Relaxed structures: TiB

Shear strain was applied to TiB between [001] and [010]. The strain is the decrease of the right angle between them, in hundredths of a radian. Only the atoms relaxed in the strained cells.

TiB (Pnma), +4.5% shear strain between [001] and [010], relaxed in PBEsol (VASP):
{"group": "P2_1/c", "cell": {"a": 3.034, "b": 6.061, "c": 5.335, "beta": 122.04}, "sites": [["B", "4e", 0.1513, 0.0304, 0.3997], ["Ti", "4e", 0.3744, 0.6774, 0.6217]]}

TiB (Pnma), +6.75% shear strain between [001] and [010], relaxed in PBEsol (VASP):
{"group": "P2_1/c", "cell": {"a": 3.035, "b": 6.061, "c": 5.279, "beta": 121.14}, "sites": [["B", "4e", 0.1521, 0.0306, 0.3995], ["Ti", "4e", 0.3755, 0.6776, 0.6214]]}
